Crystal record: TaTiNbMo3 (P2/c)

TaTiNbMo3 was built from Ta2NbMo3 (C2/m; itself made from Mo by substitution) by making a 2 + 2 superlattice of Ta and Ti (010) planes (on the ordered crystal's own axes).

r2SCAN: meta-GGA DFT (VASP), gave the structure
PBEsol: plane-wave DFT (VASP), relaxed for itself
PET-MAD-S 1.6: machine-learned potential, relaxed for itself

Computing times, on virtual CPUs of a shared Intel Xeon server
Method | k-points | One run
r2SCAN (VASP) | 5×5×3 | not given
r2SCAN (GPAW) | 5×5×3 | 25 min on 8 CPUs
PBEsol (VASP) | 5×5×3 | not given
PET-MAD-S 1.6 | n/a | under 1 s on 1 CPU
One run is the wall time to compute the 24-atom cell from scratch, at fixed geometry with those k-points, plus any analysis of its bands, orbitals and charges, which differs between methods.

The density of states is a broadened average over interpolated bands, and can be 20% or more from the value at the Fermi level itself.

Method | Formation energy (eV/atom) | Volume per atom (Å³) | Bulk modulus (GPa) | Density of states within 0.4 eV of E_F (states/eV per atom)
r2SCAN | −0.086 | 16.49 | n/a | 0.95
PBEsol | −0.092 | 16.07 | n/a | 0.96
PET-MAD-S 1.6 | −0.107 | 16.63 | 155 | n/a

It has no band gap in r2SCAN, and the states at the Fermi level are mainly Mo d and Ti d.

At 0 K, PET-MAD-S 1.6 finds no imaginary vibration at the zone centre.

The crystal is monoclinic, P2/c (No. 13), with a = 6.469 Å, b = 6.389 Å, c = 10.173 Å, β = 109.7°. Its sites are Nb 2f (1/2, 0.376, 1/4), 2f (1/2, 0.126, 3/4); Mo 2e (0, 0.376, 1/4), 2e (0, 0.124, 3/4), 4g (0.159, 0.625, 0.0854), 4g (0.162, 0.125, 0.0843); Ti 4g (0.321, 0.625, 0.4164); Ta 4g (0.322, 0.126, 0.4164).